Crystal record: Mn4ZnAl11 (P4mm)

The starting structure is that of Ti4ZnAl11 (P4mm), with Ti replaced by Mn.

VASP relaxed the atoms and the lattice in PBE, with PBE PAW potentials (Al, Mn_pv, Zn), a 520 eV cutoff, Gaussian smearing of 0.1 eV and 7×7×2 k-points along the computed cell's own vectors. The spins are collinear and spin–orbit coupling is left out, so no moment has an orbital part. An atom's moment is the part within a sphere round it, so the atoms' moments needn't add up to the cell's. In a test, such moments on V to Ni lay typically 0.2 to 0.4 μB from measured ordered moments. In a test, a search of spin orders like the one below ended with antiparallel spins for three in four known antiferromagnets, and with parallel ones for seven in eight ferromagnets.

Computing times, on virtual CPUs of a shared server
Method | k-points | Work | Runs | Total CPU time
PBE (VASP) | 7×7×2 | 1 cell of 16 atoms, relaxed | 4 | 49 min
A total includes any relaxation, mostly from another method's geometry, and further runs for band edges, spin states, other properties or references, whose cells and meshes can differ.

The PBE formation energy is against the pure elements, each relaxed by the same method, and has no fitted corrections. In a test on known compounds, such values lay typically 0.05 eV per atom from measured enthalpies, and over 0.18 in one case of ten. It doesn't show whether the crystal is stable against other compounds.

Property | Method and value
Net spin moment of the 16-atom cell | PBE gives 7.92 μB
Formation energy | PBE gives −0.165 eV/atom
Volume | PBE gives 14.15 Å³ per atom

In PBE the state given has parallel spins, and no gap or one of under 0.1 eV. Its spins started with sizes of 4 μB on Mn. The crystal was first relaxed from a start with parallel spins, and two other patterns of signs were then tried at that geometry. The first state is the one given. The nearest other had antiparallel spins that don't cancel, with a net moment of 0.22 μB for this cell, and lay 6 meV per atom of Mn above it. So small a difference leaves the true order open. The relaxation kept the symmetry of the atoms and their starting spins. Any distortions of under 0.02 Å were then averaged out.

The crystal is tetragonal (P4mm). Its 16-atom cell in POSCAR format:
Mn4ZnAl11
1.0
3.8027 0 0
0 3.8027 0
0 0 15.6605
Al Mn Zn
11 4 1
Direct
0.5 0 0.0029
0 0.5 0.4992
0.5 0 0.4992
0 0.5 0.0029
0 0.5 0.2473
0.5 0 0.7506
0.5 0 0.2473
0 0.5 0.7506
0 0 0.623
0 0 0.3742
0.5 0.5 0.8782
0.5 0.5 0.3752
0 0 0.8769
0 0 0.1239
0.5 0.5 0.6257
0.5 0.5 0.123

Spin moments in μB, in the same order of atoms:
PBE: −0.03 −0.03 −0.03 −0.03 −0.03 −0.03 −0.03 −0.03 −0.02 −0.02 −0.02 2.01 2.13 2.18 1.99 −0.04